Relaxed structures: TaVW4

One point defect at a time was put into TaVW4: Ta-on-V antisite; W vacancy (next to 4 Ta, 1 V and 9 W); Ta-on-W antisite (next to 4 Ta, 1 V and 9 W). The perfect cell has 24 atoms. Its lattice was held, and the atoms relaxed.

A neutral Ta-on-V antisite in TaVW4 (P4/mmm), 24-atom cell, relaxed in r2SCAN:
{"group": "I4/mmm", "cell": {"a": 6.31, "c": 18.952}, "sites": [["Ta", "2b", 0, 0, 0.5], ["Ta", "8f", 0.25, 0.25, 0.25], ["V", "2a", 0, 0, 0], ["V", "4c", 0, 0.5, 0], ["W", "4e", 0, 0, 0.1631], ["W", "4e", 0, 0, 0.3366], ["W", "8g", 0, 0.5, 0.163], ["W", "16m", 0.2473, 0.2473, 0.0817]]}

A neutral Ta-on-V antisite in TaVW4 (P4/mmm), 24-atom cell, relaxed in PBEsol:
{"group": "I4/mmm", "cell": {"a": 6.278, "c": 18.851}, "sites": [["Ta", "2b", 0, 0, 0.5], ["Ta", "8f", 0.25, 0.25, 0.25], ["V", "2a", 0, 0, 0], ["V", "4c", 0, 0.5, 0], ["W", "4e", 0, 0, 0.1633], ["W", "4e", 0, 0, 0.3365], ["W", "8g", 0, 0.5, 0.1632], ["W", "16m", 0.2473, 0.2473, 0.0814]]}

A neutral W vacancy (next to 4 Ta, 1 V and 9 W) in TaVW4 (P4/mmm), 24-atom cell, relaxed in r2SCAN:
{"group": "I4mm", "cell": {"a": 6.31, "c": 18.952}, "sites": [["Ta", "8c", 0.2455, 0.2455, 0.2516], ["V", "2a", 0, 0, 0.4989], ["V", "2a", 0, 0, 0.9995], ["V", "4b", 0, 0.5, 0.4995], ["W", "2a", 0, 0, 0.1609], ["W", "2a", 0, 0, 0.6622], ["W", "2a", 0, 0, 0.8372], ["W", "4b", 0, 0.5, 0.1634], ["W", "4b", 0, 0.5, 0.3384], ["W", "8c", 0.2459, 0.2459, 0.4184], ["W", "8c", 0.2496, 0.2496, 0.5803]]}

A neutral W vacancy (next to 4 Ta, 1 V and 9 W) in TaVW4 (P4/mmm), 24-atom cell, relaxed in PBEsol:
{"group": "I4mm", "cell": {"a": 6.278, "c": 18.851}, "sites": [["Ta", "8c", 0.2455, 0.2455, 0.2516], ["V", "2a", 0, 0, 0.499], ["V", "2a", 0, 0, 0.9991], ["V", "4b", 0, 0.5, 0.4995], ["W", "2a", 0, 0, 0.161], ["W", "2a", 0, 0, 0.6626], ["W", "2a", 0, 0, 0.8372], ["W", "4b", 0, 0.5, 0.1635], ["W", "4b", 0, 0.5, 0.3383], ["W", "8c", 0.2459, 0.2459, 0.4186], ["W", "8c", 0.2496, 0.2496, 0.5801]]}

A neutral Ta-on-W antisite (next to 4 Ta, 1 V and 9 W) in TaVW4 (P4/mmm), 24-atom cell, relaxed in r2SCAN:
{"group": "I4mm", "cell": {"a": 6.31, "c": 18.952}, "sites": [["Ta", "2a", 0, 0, 0.3381], ["Ta", "8c", 0.2488, 0.2488, 0.7494], ["V", "2a", 0, 0, 0.5001], ["V", "2a", 0, 0, 0.9997], ["V", "4b", 0, 0.5, 0.0001], ["W", "2a", 0, 0, 0.1622], ["W", "2a", 0, 0, 0.6623], ["W", "2a", 0, 0, 0.8374], ["W", "4b", 0, 0.5, 0.1621], ["W", "4b", 0, 0.5, 0.3376], ["W", "8c", 0.2482, 0.2482, 0.9202], ["W", "8c", 0.25, 0.25, 0.0805]]}

A neutral Ta-on-W antisite (next to 4 Ta, 1 V and 9 W) in TaVW4 (P4/mmm), 24-atom cell, relaxed in PBEsol:
{"group": "I4mm", "cell": {"a": 6.278, "c": 18.851}, "sites": [["Ta", "2a", 0, 0, 0.3378], ["Ta", "8c", 0.2489, 0.2489, 0.7494], ["V", "2a", 0, 0, 0.5002], ["V", "2a", 0, 0, 0.9998], ["V", "4b", 0, 0.5, 0.0001], ["W", "2a", 0, 0, 0.1624], ["W", "2a", 0, 0, 0.6624], ["W", "2a", 0, 0, 0.8373], ["W", "4b", 0, 0.5, 0.1623], ["W", "4b", 0, 0.5, 0.3374], ["W", "8c", 0.2484, 0.2484, 0.9204], ["W", "8c", 0.25, 0.25, 0.0803]]}
